Relaxed structures: HgN3

In HgN3, every Hg atom was replaced by Zn or Cd. Each began in the structure of HgN3, and the atoms and the lattice relaxed within its symmetry.

HgN3 (P21/c), relaxed in r2SCAN+D3(BJ) (VASP):
{"group": "P2_1/c", "cell": {"a": 3.515, "b": 12.54, "c": 6.239, "beta": 110.39}, "sites": [["Hg", "4e", 0.0941, 0.0397, 0.2015], ["N", "4e", 0.2413, 0.1016, 0.5492], ["N", "4e", 0.3844, 0.1896, 0.5923], ["N", "4e", 0.4729, 0.727, 0.3556]]}

HgN3 (P21/c), relaxed in rev-vdW-DF2 (VASP):
{"group": "P2_1/c", "cell": {"a": 3.598, "b": 12.522, "c": 6.252, "beta": 110.17}, "sites": [["Hg", "4e", 0.0987, 0.0386, 0.2043], ["N", "4e", 0.25, 0.1004, 0.5549], ["N", "4e", 0.3874, 0.1894, 0.5971], ["N", "4e", 0.4742, 0.7265, 0.3514]]}

HgN3 (P21/c), relaxed in HSE06+D3 (VASP):
{"group": "P2_1/c", "cell": {"a": 3.76, "b": 12.54, "c": 6.273, "beta": 111.0}, "sites": [["Hg", "4e", 0.0953, 0.0395, 0.2015], ["N", "4e", 0.2521, 0.1007, 0.5467], ["N", "4e", 0.38, 0.1891, 0.5893], ["N", "4e", 0.4923, 0.7275, 0.3598]]}

HgN3 (P21/c), relaxed in vdW-DF-cx (SIESTA):
{"group": "P2_1/c", "cell": {"a": 3.508, "b": 12.397, "c": 6.339, "beta": 114.61}, "sites": [["Hg", "4e", 0.0624, 0.0373, 0.2034], ["N", "4e", 0.2342, 0.0984, 0.5623], ["N", "4e", 0.3711, 0.1919, 0.6045], ["N", "4e", 0.4908, 0.7194, 0.3439]]}

ZnN3 (P21/c), relaxed in r2SCAN+D3(BJ) (VASP):
{"group": "P2_1/c", "cell": {"a": 3.725, "b": 11.005, "c": 5.84, "beta": 116.13}, "sites": [["N", "4e", 0.3291, 0.0967, 0.5662], ["N", "4e", 0.4295, 0.1997, 0.6212], ["N", "4e", 0.4615, 0.7003, 0.327], ["Zn", "4e", 0.244, 0.0395, 0.1921]]}

ZnN3 (P21/c), relaxed in rev-vdW-DF2 (VASP):
{"group": "P2_1/c", "cell": {"a": 3.947, "b": 10.99, "c": 5.936, "beta": 117.68}, "sites": [["N", "4e", 0.3351, 0.0965, 0.5685], ["N", "4e", 0.431, 0.2001, 0.6252], ["N", "4e", 0.4637, 0.6994, 0.3198], ["Zn", "4e", 0.237, 0.04, 0.1934]]}

ZnN3 (P21/c), relaxed in vdW-DF-cx (SIESTA):
{"group": "P2_1/c", "cell": {"a": 3.58, "b": 11.041, "c": 5.788, "beta": 113.18}, "sites": [["N", "4e", 0.317, 0.0959, 0.5726], ["N", "4e", 0.4362, 0.2007, 0.6245], ["N", "4e", 0.4371, 0.6978, 0.3276], ["Zn", "4e", 0.2345, 0.0387, 0.1953]]}

CdN3 (P21/c), relaxed in rev-vdW-DF2 (VASP):
{"group": "P2_1/c", "cell": {"a": 3.673, "b": 11.167, "c": 6.298, "beta": 110.1}, "sites": [["Cd", "4e", 0.0324, 0.044, 0.2034], ["N", "4e", 0.2804, 0.096, 0.5882], ["N", "4e", 0.414, 0.193, 0.6486], ["N", "4e", 0.4523, 0.7127, 0.2866]]}

CdN3 (P21/c), relaxed in vdW-DF-cx (SIESTA):
{"group": "P2_1/c", "cell": {"a": 3.616, "b": 11.146, "c": 6.326, "beta": 111.38}, "sites": [["Cd", "4e", 0.0311, 0.043, 0.2024], ["N", "4e", 0.2906, 0.0925, 0.594], ["N", "4e", 0.4179, 0.1937, 0.6555], ["N", "4e", 0.4523, 0.7084, 0.277]]}

ZnN3 (P21/c), held on the lattice of HgN3, relaxed in r2SCAN+D3(BJ) (VASP):
{"group": "P2_1/c", "cell": {"a": 3.513, "b": 12.546, "c": 6.241, "beta": 110.4}, "sites": [["N", "4e", 0.3046, 0.1321, 0.427], ["N", "4e", 0.4152, 0.2197, 0.4748], ["N", "4e", 0.4798, 0.6906, 0.4757], ["Zn", "4e", 0.0798, 0.084, 0.0843]]}

ZnN3 (P21/c), held on the lattice of HgN3, relaxed in rev-vdW-DF2 (VASP):
{"group": "P2_1/c", "cell": {"a": 3.598, "b": 12.522, "c": 6.252, "beta": 110.17}, "sites": [["N", "4e", 0.3016, 0.1297, 0.4377], ["N", "4e", 0.411, 0.218, 0.486], ["N", "4e", 0.4826, 0.6922, 0.4637], ["Zn", "4e", 0.1, 0.0814, 0.0964]]}

ZnN3 (P21/c), held on the lattice of HgN3, relaxed in HSE06+D3 (VASP) (doubtful: this method may have relaxed the cell to another structure than the given one):
{"group": "P2_1/c", "cell": {"a": 3.761, "b": 12.534, "c": 6.273, "beta": 110.98}, "sites": [["N", "4e", 0.2673, 0.1243, 0.4428], ["N", "4e", 0.3594, 0.2125, 0.4939], ["N", "4e", 0.4585, 0.1996, 0.0471], ["Zn", "4e", 0.1402, 0.075, 0.1112]]}

ZnN3 (P21/c), held on the lattice of HgN3, relaxed in vdW-DF-cx (SIESTA):
{"group": "P2_1/c", "cell": {"a": 3.513, "b": 12.38, "c": 6.335, "beta": 114.48}, "sites": [["N", "4e", 0.3448, 0.1218, 0.4622], ["N", "4e", 0.4428, 0.2149, 0.5089], ["N", "4e", 0.4669, 0.6896, 0.4434], ["Zn", "4e", 0.0741, 0.0841, 0.0981]]}
